Relaxed structures: TaP

In TaP, one Ta atom in 18 was replaced by Zr or Mo. All runs used one cell of 36 atoms, in which the atoms and the lattice relaxed.

TaP (I41md), relaxed in SOGGA (VASP) (doubtful: the k-mesh, or the interpolation on it, may be too coarse):
{"group": "I4_1md", "cell": {"a": 3.305, "c": 11.224}, "sites": [["P", "4a", 0, 0, 0.3329], ["Ta", "4a", 0, 0, 0.7503]]}

TaP (I41md), relaxed in r2SCAN+rVV10+SOC (our DFT code):
{"group": "I4_1md", "cell": {"a": 3.314, "c": 11.389}, "sites": [["P", "4a", 0, 0, 0.3332], ["Ta", "4a", 0, 0, 0.75]]}

Zr substituting for Ta in TaP (I41md), 1 in 18, relaxed in r2SCAN (our DFT code) (doubtful: the k-mesh, or the interpolation on it, may be too coarse):
{"group": "Imm2", "cell": {"a": 9.982, "b": 10.006, "c": 11.452}, "sites": [["P", "2a", 0, 0, 0.4998], ["P", "2b", 0, 0.5, 0.2502], ["P", "4c", 0.1657, 0.5, 0.9992], ["P", "4c", 0.1672, 0, 0.7497], ["P", "4d", 0, 0.1669, 0.2496], ["P", "4d", 0, 0.3305, 0.4979], ["P", "8e", 0.1673, 0.166, 0.0004], ["P", "8e", 0.1694, 0.3297, 0.7511], ["Ta", "2a", 0, 0, 0.9166], ["Ta", "4c", 0.1667, 0, 0.1672], ["Ta", "4c", 0.1671, 0.5, 0.4158], ["Ta", "4d", 0, 0.1656, 0.6664], ["Ta", "4d", 0, 0.3318, 0.9174], ["Ta", "8e", 0.1658, 0.3342, 0.1664], ["Ta", "8e", 0.1663, 0.1665, 0.4165], ["Zr", "2b", 0, 0.5, 0.6671]]}

Zr substituting for Ta in TaP (I41md), 1 in 18, relaxed in PBEsol (our DFT code):
{"group": "Imm2", "cell": {"a": 9.938, "b": 9.962, "c": 11.329}, "sites": [["P", "2a", 0, 0, 0.4995], ["P", "2b", 0, 0.5, 0.2498], ["P", "4c", 0.1657, 0.5, 0.9988], ["P", "4c", 0.1671, 0, 0.7494], ["P", "4d", 0, 0.1669, 0.2494], ["P", "4d", 0, 0.3309, 0.4979], ["P", "8e", 0.1674, 0.1659, 0.0002], ["P", "8e", 0.1691, 0.33, 0.7508], ["Ta", "2a", 0, 0, 0.9168], ["Ta", "4c", 0.1667, 0, 0.1676], ["Ta", "4c", 0.1668, 0.5, 0.4159], ["Ta", "4d", 0, 0.1658, 0.6666], ["Ta", "4d", 0, 0.3316, 0.9176], ["Ta", "8e", 0.1658, 0.3341, 0.1666], ["Ta", "8e", 0.1663, 0.1665, 0.4168], ["Zr", "2b", 0, 0.5, 0.6674]]}

Zr substituting for Ta in TaP (I41md), 1 in 18, relaxed in SOGGA (VASP) (doubtful: the k-mesh, or the interpolation on it, may be too coarse):
{"group": "Imm2", "cell": {"a": 9.919, "b": 9.944, "c": 11.285}, "sites": [["P", "2a", 0, 0, 0.4994], ["P", "2b", 0, 0.5, 0.2497], ["P", "4c", 0.1657, 0.5, 0.9986], ["P", "4c", 0.1671, 0, 0.7494], ["P", "4d", 0, 0.1669, 0.2493], ["P", "4d", 0, 0.331, 0.4979], ["P", "8e", 0.1674, 0.1659, 0.0002], ["P", "8e", 0.169, 0.33, 0.7507], ["Ta", "2a", 0, 0, 0.9169], ["Ta", "4c", 0.1667, 0, 0.1677], ["Ta", "4c", 0.1668, 0.5, 0.416], ["Ta", "4d", 0, 0.1658, 0.6667], ["Ta", "4d", 0, 0.3316, 0.9177], ["Ta", "8e", 0.1658, 0.3342, 0.1666], ["Ta", "8e", 0.1664, 0.1666, 0.4169], ["Zr", "2b", 0, 0.5, 0.6675]]}

Zr substituting for Ta in TaP (I41md), 1 in 18, relaxed in r2SCAN+rVV10+SOC (our DFT code):
{"group": "Imm2", "cell": {"a": 9.963, "b": 9.978, "c": 11.425}, "sites": [["P", "2a", 0, 0, 0.4996], ["P", "2b", 0, 0.5, 0.2501], ["P", "4c", 0.1658, 0.5, 0.9991], ["P", "4c", 0.1672, 0, 0.7497], ["P", "4d", 0, 0.1669, 0.2496], ["P", "4d", 0, 0.3306, 0.498], ["P", "8e", 0.1673, 0.166, 0.0004], ["P", "8e", 0.1694, 0.3298, 0.7512], ["Ta", "2a", 0, 0, 0.9165], ["Ta", "4c", 0.1667, 0, 0.1672], ["Ta", "4c", 0.167, 0.5, 0.4157], ["Ta", "4d", 0, 0.1656, 0.6664], ["Ta", "4d", 0, 0.3317, 0.9174], ["Ta", "8e", 0.1658, 0.3342, 0.1664], ["Ta", "8e", 0.1663, 0.1666, 0.4165], ["Zr", "2b", 0, 0.5, 0.6671]]}

Mo substituting for Ta in TaP (I41md), 1 in 18, relaxed in r2SCAN (our DFT code) (doubtful: the k-mesh, or the interpolation on it, may be too coarse):
{"group": "Imm2", "cell": {"a": 9.944, "b": 9.95, "c": 11.401}, "sites": [["Mo", "2b", 0, 0.5, 0.0001], ["P", "2a", 0, 0, 0.666], ["P", "2b", 0, 0.5, 0.4177], ["P", "4c", 0.1651, 0.5, 0.1661], ["P", "4c", 0.1667, 0, 0.9162], ["P", "4d", 0, 0.1663, 0.4169], ["P", "4d", 0, 0.3331, 0.6663], ["P", "8e", 0.1644, 0.3347, 0.9173], ["P", "8e", 0.1665, 0.1665, 0.167], ["Ta", "2a", 0, 0, 0.2504], ["Ta", "4c", 0.1666, 0.5, 0.7506], ["Ta", "4c", 0.1677, 0, 0.4997], ["Ta", "4d", 0, 0.1657, 0.9997], ["Ta", "4d", 0, 0.334, 0.2502], ["Ta", "8e", 0.1666, 0.1668, 0.7496], ["Ta", "8e", 0.1673, 0.3326, 0.5003]]}

Mo substituting for Ta in TaP (I41md), 1 in 18, relaxed in PBEsol (our DFT code):
{"group": "Imm2", "cell": {"a": 9.898, "b": 9.904, "c": 11.294}, "sites": [["Mo", "2b", 0, 0.5, 0.0001], ["P", "2a", 0, 0, 0.6662], ["P", "2b", 0, 0.5, 0.4178], ["P", "4c", 0.1652, 0.5, 0.1661], ["P", "4c", 0.1667, 0, 0.9164], ["P", "4d", 0, 0.1663, 0.417], ["P", "4d", 0, 0.3331, 0.6663], ["P", "8e", 0.1643, 0.3347, 0.9176], ["P", "8e", 0.1666, 0.1664, 0.1672], ["Ta", "2a", 0, 0, 0.2502], ["Ta", "4c", 0.1663, 0.5, 0.7505], ["Ta", "4c", 0.1676, 0, 0.4995], ["Ta", "4d", 0, 0.1657, 0.9997], ["Ta", "4d", 0, 0.3339, 0.2499], ["Ta", "8e", 0.1666, 0.1669, 0.7495], ["Ta", "8e", 0.1674, 0.3326, 0.5]]}

Mo substituting for Ta in TaP (I41md), 1 in 18, relaxed in SOGGA (VASP) (doubtful: the k-mesh, or the interpolation on it, may be too coarse):
{"group": "Imm2", "cell": {"a": 9.881, "b": 9.887, "c": 11.247}, "sites": [["Mo", "2b", 0, 0.5, 0.0001], ["P", "2a", 0, 0, 0.6663], ["P", "2b", 0, 0.5, 0.4179], ["P", "4c", 0.1651, 0.5, 0.1661], ["P", "4c", 0.1667, 0, 0.9165], ["P", "4d", 0, 0.1663, 0.4171], ["P", "4d", 0, 0.3331, 0.6664], ["P", "8e", 0.1641, 0.3348, 0.9177], ["P", "8e", 0.1667, 0.1664, 0.1673], ["Ta", "2a", 0, 0, 0.2501], ["Ta", "4c", 0.1663, 0.5, 0.7504], ["Ta", "4c", 0.1676, 0, 0.4994], ["Ta", "4d", 0, 0.1657, 0.9997], ["Ta", "4d", 0, 0.3339, 0.2498], ["Ta", "8e", 0.1666, 0.1669, 0.7494], ["Ta", "8e", 0.1674, 0.3325, 0.4999]]}

Mo substituting for Ta in TaP (I41md), 1 in 18, relaxed in r2SCAN+rVV10+SOC (our DFT code):
{"group": "Imm2", "cell": {"a": 9.926, "b": 9.932, "c": 11.356}, "sites": [["Mo", "2b", 0, 0.5, 0.0002], ["P", "2a", 0, 0, 0.666], ["P", "2b", 0, 0.5, 0.4177], ["P", "4c", 0.1652, 0.5, 0.1661], ["P", "4c", 0.1666, 0, 0.9163], ["P", "4d", 0, 0.1663, 0.4169], ["P", "4d", 0, 0.3331, 0.6663], ["P", "8e", 0.1645, 0.3347, 0.9174], ["P", "8e", 0.1666, 0.1665, 0.167], ["Ta", "2a", 0, 0, 0.2503], ["Ta", "4c", 0.1666, 0.5, 0.7505], ["Ta", "4c", 0.1677, 0, 0.4997], ["Ta", "4d", 0, 0.1658, 0.9998], ["Ta", "4d", 0, 0.334, 0.2501], ["Ta", "8e", 0.1666, 0.1669, 0.7495], ["Ta", "8e", 0.1673, 0.3326, 0.5003]]}
